Mg3Cu3S5Se (P3m1)

Mg3Cu3S5Se was built from Mg3Zn3S5Se (P3m1; itself made from ZnS by substitution) by replacing Zn by Cu.

The geometry is from r2SCAN (our DFT code, 500 eV cutoff) under symmetry constraints. Values from PBEsol (our DFT code) and the machine-learned potential PET-OMat-S follow a separate relaxation.

Computing times, on virtual CPUs of a shared Intel Xeon (Granite Rapids) server
Method | k-points | One run
r2SCAN (our DFT code) | 10×10×2 | 3.8 min on 1 CPU
r2SCAN (VASP) | 10×10×2 | not given
PBEsol (our DFT code) | 10×10×2 | 2.1 min on 1 CPU
PET-OMat-S | n/a | under 1 s on 1 CPU
One run is the wall time to compute the 12-atom cell from scratch, at fixed geometry with those k-points, plus any analysis of its bands, orbitals and charges, which differs between methods.

The density of states is a broadened average over interpolated bands, and can be 20% or more from the value at the Fermi level itself. The formation energy's elemental references include the S8 molecule.

The crystal is trigonal, P3m1 (No. 156), with a = 3.850 Å, c = 19.165 Å. Its sites are Mg 1b (1/3, 2/3, 0.8283), 1a (0, 0, 0.3296), 1c (2/3, 1/3, 0.0041); S 1b (1/3, 2/3, 0.9558), 1a (0, 0, 0.7815), 1b (1/3, 2/3, 0.2859), 1c (2/3, 1/3, 0.6272), 1c (2/3, 1/3, 0.1326); Cu 1a (0, 0, 0.6632), 1b (1/3, 2/3, 0.1642), 1c (2/3, 1/3, 0.5108); Se 1a (0, 0, 0.4669).

Formation energy (eV/atom): r2SCAN gives −0.876, PBEsol gives −0.719, PET-OMat-S gives −0.720
Volume per atom (Å³): r2SCAN gives 20.50, PBEsol gives 20.13, PET-OMat-S gives 20.93
Bulk modulus (GPa): PET-OMat-S gives 62
Density of states within 0.4 eV of E_F (states/eV per atom): r2SCAN gives 0.53, PBEsol gives 0.52

It has no band gap in r2SCAN, and the states at the Fermi level are mainly S p and Cu d.

At 0 K, PET-OMat-S finds no imaginary vibration in a supercell of 48 atoms.